Relaxed structures from a DFT study of F on O's site in SrTiO3 (Pm-3m)

They can include metastable forms and reference structures, such as a clean host or a free molecule. Learned potentials proposed many of the starting structures, and made any amorphous part.

A periodic cell (FO35Sr12Ti12, charge +1), relaxed in r2SCAN:
60
Lattice="3.9067 7.8133 3.9067 3.9067 3.9067 -7.8133 -3.9067 7.8133 -3.9067" pbc="T T T"
O 1.911 11.74 -9.768
O 1.975 5.858 -7.798
O -1.947 9.77 -7.814
O 1.96 9.766 -7.813
Sr 0.003 11.702 -7.788
Sr 3.928 11.704 -7.789
O 1.911 13.68 -7.828
Sr 3.925 15.636 -7.781
O 2.005 3.923 -5.861
Ti 1.803 5.861 -5.861
F 3.907 5.863 -5.873
O 1.991 7.793 -5.856
O 5.812 7.798 -5.865
O -0.002 9.749 -5.852
Ti -1.963 9.764 -5.854
Ti 1.944 9.763 -5.859
O 3.9 9.783 -5.85
Ti 5.83 9.754 -5.859
O 1.946 11.718 -5.865
O 5.86 11.718 -5.857
Ti 1.953 13.681 -5.862
O 3.906 13.675 -5.87
Ti 5.861 13.667 -5.856
O 1.95 15.629 -5.858
O 3.915 17.561 -5.858
O 0.001 13.672 -5.839
Sr -0.009 3.893 -3.874
O 1.993 5.858 -3.922
Sr 0.002 7.815 -3.905
Sr 3.916 7.827 -3.887
O -1.974 9.764 -3.892
O 1.95 9.77 -3.902
O 5.867 9.764 -3.906
Sr 0.011 11.734 -3.935
Sr 3.89 11.712 -3.938
O 1.963 13.668 -3.905
Sr 3.887 15.645 -3.93
O -1.942 3.909 -1.953
O 1.953 3.907 -1.951
Ti -1.943 5.864 -1.953
O 0.004 5.882 -1.974
Ti 1.964 5.865 -1.957
O 1.966 7.823 -1.956
Ti 2.029 9.773 -1.951
O 3.923 9.787 -1.959
Ti 5.892 9.781 -1.95
O -0.015 13.658 -1.961
Ti 1.878 13.669 -1.955
O 1.947 15.618 -1.955
Ti -1.801 9.766 -1.948
O 0.014 9.764 -1.946
O 1.952 11.721 -1.95
O 3.893 13.672 -1.94
Sr -0.004 3.925 -0.025
O 1.934 5.862 0
Sr 3.908 7.814 0.001
O 1.963 9.768 -0.001
O 1.944 13.677 -0.003
O 3.907 9.764 1.949
Sr 3.897 7.801 3.888

A periodic cell (FO35Sr12Ti12, charge +1), relaxed in r2SCAN:
60
Lattice="3.9067 7.8133 3.9067 3.9067 3.9067 -7.8133 -3.9067 7.8133 -3.9067" pbc="T T T"
O 1.878 11.733 -9.729
O 2.139 5.86 -7.773
O -1.8 9.774 -7.782
O 1.84 9.751 -7.789
Sr 0.024 11.691 -7.779
O 2.091 13.682 -7.804
Sr 3.937 15.618 -7.776
O 3.918 9.729 -5.967
O 0.014 13.614 -5.962
O 3.927 17.512 -5.965
Ti 1.817 5.842 -5.865
Ti 5.841 9.741 -5.861
Ti -1.947 9.757 -5.854
Ti 1.984 13.665 -5.864
O 2.061 3.914 -5.845
O -1.894 7.798 -5.841
O 1.96 7.784 -5.828
Ti 1.955 9.746 -5.84
O 2.01 11.709 -5.846
O 5.827 11.713 -5.819
O 1.916 15.623 -5.821
O 0.013 9.787 -5.694
O 3.92 13.714 -5.7
F 3.923 5.9 -5.648
Sr 0.008 3.896 -3.864
O 1.855 5.841 -3.9
O -1.809 5.863 -3.889
Sr 0.017 7.79 -3.902
Sr 3.937 7.82 -3.874
O -2.109 9.749 -3.862
O 2.115 9.764 -3.886
O 5.747 9.751 -3.879
Sr 0.027 11.728 -3.928
Sr 3.905 11.694 -3.933
O 1.834 13.652 -3.881
Sr 3.899 15.637 -3.918
O 0.025 9.702 -2.089
O 3.912 13.612 -2.074
Ti 1.99 5.858 -1.955
Ti -1.785 9.746 -1.965
Ti 5.917 9.767 -1.953
O -1.884 3.901 -1.939
O 1.914 3.899 -1.912
Ti -1.918 5.85 -1.94
O 2.032 7.812 -1.944
Ti 2.048 9.764 -1.932
O -1.927 11.699 -1.943
O 1.91 11.708 -1.922
Ti 1.89 13.662 -1.948
O 0.015 5.916 -1.816
O 3.933 9.823 -1.794
O 0.001 13.7 -1.8
Sr 0.014 3.919 -0.01
O 2.089 5.866 0.023
Sr 0.032 7.782 0.032
Sr 3.93 7.802 0.003
O 1.832 9.748 0.019
Sr 0.013 15.607 -0.003
O 3.919 9.708 1.835
Ti 1.975 9.745 1.97

A periodic cell (FO77Sr26Ti26, charge +1), relaxed in r2SCAN:
130
Lattice="11.72 3.9067 0 0 11.72 -3.9067 3.9067 0 11.72" pbc="T T T"
O 0.001 5.864 -1.952
O 1.965 7.818 -1.951
O 5.853 7.816 -1.952
Ti 1.958 9.769 -1.952
O 3.907 9.799 -1.952
Ti 5.865 9.769 -1.957
O 7.814 9.766 -1.951
Ti 9.767 9.767 -1.954
O 1.912 11.741 -1.951
O 5.875 11.728 -1.953
O 9.76 11.725 -1.951
O 7.828 13.702 -1.955
Ti 9.797 13.676 -1.952
O 11.726 13.664 -1.951
O 1.921 1.953 0.021
O 5.861 1.954 0.006
Sr 3.916 3.922 -0.032
Sr 7.801 3.894 -0.032
O 1.948 5.857 0.004
O 5.857 5.859 0.007
O 9.8 5.86 0.021
Sr 3.897 7.822 -0.007
Sr 7.792 7.834 -0.023
Sr 11.717 7.831 -0.022
O 1.955 9.77 0.001
O 5.86 9.766 0.001
O 9.765 9.759 0.003
Sr 3.928 11.694 0.026
Sr 7.824 11.711 0.011
Sr 11.718 11.72 0.001
O 9.767 13.678 0
F 11.721 5.861 1.95
Ti 2.104 1.954 1.957
O 3.922 1.954 1.96
Ti 5.932 1.952 1.954
O 1.91 3.888 1.955
O 5.857 3.905 1.955
O 9.813 3.926 1.954
O 3.89 5.832 1.953
Ti 1.92 5.86 1.956
Ti 5.785 5.857 1.954
O 7.798 5.855 1.958
Ti 9.617 5.86 1.955
O 1.956 7.808 1.956
O 5.846 7.802 1.955
O 9.806 7.792 1.957
O 7.813 9.732 1.955
Ti 1.951 9.764 1.959
O 3.906 9.764 1.957
Ti 5.857 9.762 1.959
Ti 9.76 9.763 1.957
O 11.712 9.773 1.957
O 5.867 11.714 1.955
O 9.756 11.714 1.955
Ti 9.765 13.672 1.958
O 11.718 13.67 1.954
O 1.912 1.954 3.889
O 5.868 1.951 3.904
Sr 3.919 3.919 3.942
Sr 7.802 3.89 3.941
Sr 11.723 3.888 3.932
O 1.955 5.854 3.906
O 5.851 5.858 3.903
O 9.808 5.858 3.889
Sr 3.897 7.823 3.919
Sr 7.791 7.833 3.932
Sr 11.718 7.828 3.933
O 5.863 9.764 3.909
O 9.762 9.758 3.907
Sr 3.906 11.718 3.91
Sr 7.811 11.72 3.909
Sr 11.716 11.721 3.913
O 9.761 13.672 3.91
O 13.671 13.675 3.909
O 3.905 1.946 5.835
O 7.817 5.858 5.833
O 1.954 -0.001 5.858
Ti 5.862 1.948 5.864
O 7.813 1.954 5.861
O 5.858 3.904 5.86
O 9.765 3.906 5.86
O 3.908 5.858 5.862
Ti 5.86 5.862 5.863
Ti 9.77 5.859 5.861
O 11.72 5.859 5.873
Ti 13.67 5.858 5.861
O 5.86 7.813 5.863
O 9.764 7.809 5.857
O 13.68 7.809 5.859
O 3.906 9.77 5.864
Ti 5.858 9.768 5.863
O 7.813 9.764 5.863
Ti 9.768 9.762 5.86
O 11.721 9.76 5.857
Ti 13.676 9.765 5.863
O 5.863 11.722 5.866
O 9.764 11.718 5.86
O 13.674 11.719 5.862
Ti 9.765 13.671 5.859
O 11.718 13.674 5.865
Ti 13.672 13.674 5.861
O 5.855 1.95 7.816
Sr 3.909 3.906 7.816
Sr 7.811 3.906 7.815
Sr 11.72 3.907 7.815
O 5.87 5.86 7.813
O 9.762 5.861 7.815
O 13.68 5.859 7.815
Sr 3.91 7.811 7.813
Sr 7.815 7.812 7.815
Sr 11.721 7.813 7.813
O 5.862 9.772 7.817
O 9.766 9.767 7.814
O 13.673 9.765 7.815
Sr 3.909 11.704 7.793
Sr 7.834 11.697 7.791
Sr 11.73 11.71 7.803
O 13.673 13.679 7.818
O 3.907 1.953 9.767
Ti 5.856 1.953 9.771
O 7.809 1.954 9.788
O 5.86 3.906 9.772
O 9.767 3.907 9.77
O 13.669 3.909 9.773
Ti 5.862 5.864 9.768
O 7.814 5.857 9.776
Ti 9.764 5.862 9.766
O 11.722 5.864 9.787
Ti 13.679 5.861 9.768
O 13.673 7.812 9.771

A periodic cell (FO77Sr26Ti26, charge +1), relaxed in r2SCAN:
130
Lattice="11.72 3.9067 0 0 11.72 -3.9067 3.9067 0 11.72" pbc="T T T"
O 5.931 13.679 -3.9
O 1.985 7.823 -1.952
O 7.812 9.748 -1.982
Ti 1.958 9.775 -1.953
Ti 5.864 9.776 -1.955
Ti 9.766 9.771 -1.952
O 5.9 11.734 -1.951
O 11.722 13.637 -1.988
Ti 9.797 13.679 -1.951
O 5.833 7.823 -1.949
O 3.903 9.823 -1.922
O 11.72 9.795 -1.91
O 1.879 11.744 -1.946
O 9.735 11.728 -1.948
O 7.825 13.73 -1.891
O 1.831 1.956 0.024
Sr 3.913 3.926 -0.027
Sr 7.803 3.892 -0.032
O 1.997 5.866 0.004
O 5.787 5.861 0.005
O 9.888 5.866 0.023
Sr 3.895 7.827 -0.005
Sr 7.79 7.836 -0.019
Sr 11.717 7.835 -0.019
O 1.916 9.769 0.004
O 5.889 9.77 0.002
O 9.731 9.764 0.004
Sr 3.923 11.701 0.024
Sr 7.824 11.716 0.01
Sr 11.717 11.723 0.003
O 9.816 13.681 0.003
O 3.917 1.927 1.872
Ti 2.101 1.954 1.945
O 7.802 5.83 1.874
Ti 9.62 5.859 1.944
O 3.906 9.75 1.926
O 11.716 9.758 1.919
O 7.81 13.663 1.892
Ti 5.934 1.958 1.954
O 1.935 3.892 1.953
O 5.828 3.908 1.957
O 9.844 3.929 1.954
Ti 1.92 5.861 1.959
O 3.893 5.866 2.01
Ti 5.784 5.859 1.953
O 1.936 7.81 1.96
O 5.871 7.805 1.956
O 9.784 7.794 1.96
Ti 1.948 9.765 1.961
Ti 5.857 9.762 1.959
O 7.814 9.759 1.984
Ti 9.757 9.763 1.958
O 1.964 11.719 1.952
O 5.851 11.716 1.959
O 9.772 11.715 1.957
Ti 9.761 13.673 1.958
O 11.715 13.687 2.001
F 11.721 5.898 2.066
O 2.003 1.959 3.895
O 5.792 1.953 3.904
Sr 3.914 3.92 3.938
Sr 7.804 3.9 3.938
Sr 11.724 3.893 3.93
O 5.918 5.861 3.902
O 9.723 5.858 3.892
Sr 3.894 7.823 3.92
Sr 7.795 7.832 3.93
Sr 11.718 7.832 3.931
O 5.83 9.766 3.911
O 9.796 9.763 3.908
O 13.63 9.761 3.908
Sr 3.901 11.72 3.909
Sr 7.81 11.72 3.907
Sr 11.712 11.723 3.913
O 9.702 13.672 3.913
O 13.708 13.678 3.911
O 3.908 5.85 5.813
O 11.72 5.851 5.794
O 7.813 9.755 5.834
O 11.717 13.664 5.814
O 3.905 1.959 5.924
Ti 5.857 1.951 5.865
O 5.869 3.907 5.858
O 9.753 3.907 5.867
Ti 5.863 5.864 5.864
O 7.817 5.872 5.91
Ti 9.769 5.861 5.856
Ti 13.671 5.859 5.859
O 5.85 7.816 5.864
O 9.778 7.814 5.858
O 13.666 7.813 5.865
O 3.904 9.784 5.9
Ti 5.858 9.77 5.864
Ti 9.768 9.765 5.861
O 11.719 9.775 5.892
Ti 13.676 9.767 5.862
O 5.872 11.724 5.865
O 9.752 11.721 5.861
O 13.683 11.722 5.862
Ti 9.76 13.674 5.862
Ti 13.668 13.676 5.861
O 5.93 1.956 7.82
Sr 3.907 3.91 7.815
Sr 7.811 3.91 7.816
Sr 11.718 3.91 7.815
O 5.814 5.861 7.814
O 9.834 5.868 7.816
O 13.598 5.857 7.817
Sr 3.91 7.812 7.813
Sr 7.817 7.814 7.815
Sr 11.723 7.815 7.816
O 5.893 9.775 7.817
O 9.736 9.772 7.815
O 13.709 9.773 7.814
Sr 3.908 11.705 7.794
Sr 7.836 11.699 7.789
Sr 11.732 11.715 7.806
O 13.627 13.677 7.82
O 3.905 1.943 9.685
O 7.814 5.847 9.716
Ti 5.853 1.955 9.769
O 5.844 3.911 9.777
O 9.78 3.911 9.768
O 13.656 3.912 9.778
Ti 5.862 5.868 9.768
Ti 9.767 5.867 9.767
Ti 13.678 5.864 9.766
O 13.691 7.818 9.77
O 7.806 1.97 9.859
O 11.724 5.883 9.86

A periodic cell (FO35Sr12Ti12, charge +1), relaxed in HSE06:
60
Lattice="3.9067 7.8133 3.9067 3.9067 3.9067 -7.8133 -3.9067 7.8133 -3.9067" pbc="T T T"
O 1.921 11.742 -9.767
O 1.967 5.86 -7.797
O -1.95 9.77 -7.814
O 1.961 9.766 -7.813
Sr 0.004 11.704 -7.789
Sr 3.928 11.702 -7.79
O 1.92 13.679 -7.831
Sr 3.924 15.637 -7.78
O 1.993 3.924 -5.862
Ti 1.791 5.861 -5.861
F 3.907 5.863 -5.872
O 1.982 7.792 -5.857
O 5.824 7.797 -5.863
Ti -1.965 9.763 -5.853
O -0.001 9.752 -5.855
Ti 1.943 9.761 -5.859
O 3.905 9.777 -5.851
Ti 5.827 9.753 -5.859
O 1.948 11.716 -5.862
O 5.86 11.718 -5.859
Ti 1.953 13.681 -5.863
O 3.907 13.675 -5.869
Ti 5.862 13.667 -5.855
O 1.95 15.629 -5.858
O 3.91 17.566 -5.856
O -0.004 5.858 -5.847
O 0 13.672 -5.843
Sr -0.007 3.892 -3.871
O 1.986 5.859 -3.925
Sr 0.002 7.815 -3.905
Sr 3.916 7.824 -3.89
O -1.967 9.763 -3.889
O 1.952 9.769 -3.902
O 5.867 9.764 -3.907
Sr 0.01 11.734 -3.937
Sr 3.891 11.711 -3.94
O 1.962 13.668 -3.905
Sr 3.886 15.646 -3.929
O 0.001 1.951 -1.953
O -1.944 3.911 -1.956
O 1.953 3.907 -1.95
Ti -1.942 5.867 -1.952
O 0.001 5.879 -1.973
Ti 1.966 5.866 -1.958
O 1.967 7.823 -1.956
Ti 2.032 9.773 -1.951
O 3.916 9.785 -1.96
Ti 5.894 9.782 -1.951
O -0.008 13.66 -1.961
Ti 1.875 13.669 -1.955
O 1.946 15.618 -1.954
Ti -1.79 9.766 -1.948
O 0.005 9.765 -1.946
O 1.953 11.72 -1.95
Sr -0.005 3.923 -0.024
O 1.936 5.862 0
Sr 3.908 7.814 0.002
O 1.964 9.768 -0.001
O 1.941 13.677 -0.004
Sr 3.896 7.804 3.891

A periodic cell (FO35Sr12Ti12, net moment 1 μB), relaxed in HSE06:
60
Lattice="3.9067 7.8133 3.9067 3.9067 3.9067 -7.8133 -3.9067 7.8133 -3.9067" pbc="T T T"
O 1.908 11.745 -9.753
O 1.943 5.864 -7.798
O 1.973 9.764 -7.812
Sr 0 11.694 -7.783
Sr 3.925 11.701 -7.788
O 1.894 13.684 -7.829
Sr 3.922 15.644 -7.778
O 1.997 3.93 -5.869
Ti 1.798 5.859 -5.859
F 3.905 5.866 -5.896
O 1.984 7.792 -5.861
O 5.815 7.793 -5.861
Ti -1.972 9.762 -5.854
O -0.001 9.752 -5.868
Ti 1.937 9.76 -5.857
Ti 5.828 9.76 -5.861
O 1.948 11.718 -5.872
O 5.853 11.719 -5.853
Ti 1.943 13.676 -5.86
O 3.903 13.679 -5.888
Ti 5.856 13.671 -5.856
O 1.943 15.63 -5.855
O -0.003 5.858 -5.823
O 3.904 9.778 -5.834
O -0.001 13.669 -5.824
O 3.902 17.563 -5.841
O 2.006 5.857 -3.925
Sr -0.008 7.819 -3.906
Sr 3.911 7.834 -3.882
O -1.96 9.76 -3.885
O 1.932 9.768 -3.905
O 5.88 9.76 -3.906
Sr 0.007 11.734 -3.938
Sr 3.878 11.706 -3.939
O 1.98 13.665 -3.904
Sr 3.876 15.648 -3.929
O -1.946 3.912 -1.955
Ti -1.955 5.868 -1.955
O -0.008 5.886 -1.991
Ti 1.958 5.867 -1.958
O 1.967 7.821 -1.955
O 3.914 9.792 -1.98
Ti 5.878 9.776 -1.95
O -0.012 13.657 -1.974
Ti 1.883 13.668 -1.956
O 1.941 15.62 -1.963
O -0.005 1.95 -1.935
O 1.944 3.908 -1.947
Ti -1.802 9.769 -1.945
O 0.001 9.764 -1.929
Ti 2.013 9.773 -1.948
O 1.947 11.721 -1.946
Sr -0.013 3.932 -0.031
O 1.917 5.859 0.004
Sr 3.898 7.815 0.002
O 1.974 9.765 -0.001
O 5.842 9.778 -0.002
Sr 3.884 11.7 0.035
O 1.923 13.687 0
Sr 3.887 7.793 3.884

A periodic cell (FO35Sr12Ti12, charge +1), relaxed in DD-RSH-CAM:
60
Lattice="3.9067 7.8133 3.9067 3.9067 3.9067 -7.8133 -3.9067 7.8133 -3.9067" pbc="T T T"
O 1.924 11.743 -9.767
O 1.966 5.859 -7.795
O -1.95 9.769 -7.813
O 1.96 9.766 -7.813
Sr 0.004 11.702 -7.787
Sr 3.929 11.701 -7.789
O 1.922 13.679 -7.832
Sr 3.925 15.639 -7.779
O 1.991 3.925 -5.862
Ti 1.792 5.861 -5.862
F 3.907 5.863 -5.872
O 1.98 7.791 -5.857
O 5.826 7.796 -5.863
Ti -1.965 9.763 -5.853
O 0 9.754 -5.855
Ti 1.945 9.761 -5.86
O 3.906 9.776 -5.853
Ti 5.831 9.753 -5.859
O 1.948 11.716 -5.861
O 5.859 11.718 -5.859
Ti 1.953 13.681 -5.863
O 3.907 13.675 -5.868
Ti 5.862 13.667 -5.855
O 1.951 15.629 -5.858
O 3.909 17.568 -5.856
O -0.003 5.859 -5.848
O 0.001 13.671 -5.846
Sr -0.008 3.891 -3.87
O 1.983 5.86 -3.926
Sr 0.002 7.815 -3.905
Sr 3.917 7.826 -3.888
O -1.966 9.763 -3.888
O 1.955 9.77 -3.903
O 5.867 9.764 -3.907
Sr 0.011 11.736 -3.939
Sr 3.89 11.709 -3.941
O 1.959 13.668 -3.906
Sr 3.885 15.648 -3.93
O 0 1.952 -1.951
O -1.945 3.912 -1.957
O 1.953 3.907 -1.95
Ti -1.944 5.867 -1.952
O 0.001 5.877 -1.971
Ti 1.966 5.866 -1.958
O 1.969 7.822 -1.955
Ti 2.027 9.773 -1.951
O 3.913 9.784 -1.959
Ti 5.89 9.782 -1.951
O -0.006 13.661 -1.96
Ti 1.88 13.669 -1.955
O 1.944 15.618 -1.954
Ti -1.791 9.767 -1.948
O 0.004 9.764 -1.947
O 1.953 11.72 -1.95
Sr -0.005 3.926 -0.026
O 1.937 5.862 -0.001
Sr 3.908 7.814 0.002
O 1.965 9.768 0
O 1.939 13.676 -0.003
Sr 3.895 7.802 3.889

A periodic cell (FO35Sr12Ti12, net moment 1 μB), relaxed in DD-RSH-CAM:
60
Lattice="3.9067 7.8133 3.9067 3.9067 3.9067 -7.8133 -3.9067 7.8133 -3.9067" pbc="T T T"
O 1.915 11.745 -9.753
O -0.003 9.754 -9.746
O 1.943 5.863 -7.797
O 1.97 9.763 -7.813
Sr -0.001 11.697 -7.783
Sr 3.923 11.699 -7.787
O 1.901 13.684 -7.831
Sr 3.919 15.643 -7.779
O 1.993 3.93 -5.87
Ti 1.79 5.858 -5.859
F 3.902 5.866 -5.894
O 1.976 7.791 -5.862
O 5.822 7.792 -5.859
Ti -1.972 9.761 -5.852
O 0.001 9.755 -5.871
Ti 1.936 9.758 -5.857
Ti 5.828 9.756 -5.862
O 1.948 11.717 -5.868
O 5.851 11.716 -5.853
Ti 1.944 13.677 -5.862
O 3.902 13.678 -5.885
Ti 5.853 13.67 -5.854
O 1.947 15.632 -5.855
O -0.005 5.86 -5.828
O 3.903 9.775 -5.836
O 0.003 13.668 -5.831
O 2.001 5.859 -3.93
Sr -0.007 7.814 -3.906
Sr 3.913 7.833 -3.882
O -1.955 9.759 -3.882
O 1.938 9.77 -3.91
O 5.88 9.762 -3.906
Sr 0.004 11.737 -3.936
Sr 3.882 11.707 -3.937
O 1.973 13.665 -3.91
Sr 3.877 15.645 -3.929
O -1.949 3.912 -1.956
Ti -1.95 5.87 -1.955
O -0.007 5.88 -1.984
Ti 1.959 5.867 -1.959
O 1.969 7.818 -1.954
O 3.918 9.788 -1.98
Ti 5.877 9.777 -1.951
O -0.018 13.663 -1.97
Ti 1.881 13.668 -1.957
O 1.938 15.624 -1.962
O -0.01 1.954 -1.933
O 1.946 3.907 -1.948
Ti -1.8 9.77 -1.945
O -0.002 9.76 -1.931
Ti 2.014 9.774 -1.947
O 1.945 11.722 -1.947
Sr -0.011 3.933 -0.029
O 1.919 5.863 0.005
Sr 3.9 7.814 0.001
O 1.976 9.765 0.006
O 5.844 9.776 -0.004
Sr 3.888 11.704 0.033
O 1.915 13.683 0.004
Sr 3.888 7.796 3.884
